Crystal record: Li2Tl2STeSe2 (P1)

Li2Tl2STeSe2 was derived from Li2In2STe3 (C2) by replacing In by Tl, then replacing 66.7% of the Te by Se in an ordered pattern.

We optimised the atoms and lattice with plane-wave HSE06 in our DFT code. For comparison we relaxed it with r2SCAN (our DFT code) and the machine-learned potential MACE-MPA-0+D3(BJ).

Computing times, on virtual CPUs of a shared AMD EPYC server
Method | k-points | One run
HSE06 (our DFT code) | 4×4×4 | 1.9 min on 2 CPUs
r2SCAN (our DFT code) | 5×5×5 | 2.1 min on 1 CPU
HSEsol (our DFT code) | 3×3×3 | 93 s on 1 CPU
MACE-MPA-0+D3(BJ) | n/a | under 1 s on 1 CPU
One run is the wall time to compute the 8-atom cell from scratch, at fixed geometry with those k-points, plus any analysis of its bands, orbitals and charges, which differs between methods. Semilocal runs correct the energies, forces and stresses of HSE06 (our DFT code) and HSEsol (our DFT code) for a coarse k-mesh, and a single run's time leaves them out.

Spin-orbit coupling is left out of the properties listed below, though the crystal holds Te and Tl. The formation energy's elemental references include the S8 molecule.

The crystal is triclinic (P1). Its primitive cell in extended XYZ format, in Å:
8
Lattice="-3.0385 -6.7036 -0.0797 3.1138 -6.7382 -0.0628 0.0009 2.5724 5.4044" pbc="T T T"
Li 0.047 0.765 4.621
Li -0.153 -11.565 0.808
S -1.646 -5.443 2.586
Tl -0.176 -7.445 1.895
Tl -0.139 -3.469 3.253
Se 1.444 -4.174 5.296
Se 1.384 -2.801 1.172
Te 1.418 -8.07 4.126

At 0 K, HSE06 finds no imaginary vibration at the zone centre. Its HSE06 energy of mixing from Li2Tl2STe3 and Li2Tl2SSe3 in the C2 structure is +5 meV/atom.

Property | Method and value
Band gap (eV) | HSE06 gives 1.56, r2SCAN gives 1.07
Formation energy (eV/atom) | HSE06 gives −0.671, r2SCAN gives −0.698, MACE-MPA-0+D3(BJ) gives −0.594
Volume per atom (Å³) | HSE06 gives 27.79, r2SCAN gives 27.95, MACE-MPA-0+D3(BJ) gives 26.87
Bulk modulus (GPa) | MACE-MPA-0+D3(BJ) gives 32

In HSE06 the gap is direct. mBEEF in the program VASP has no result, as its relaxation didn't settle in 14 steps.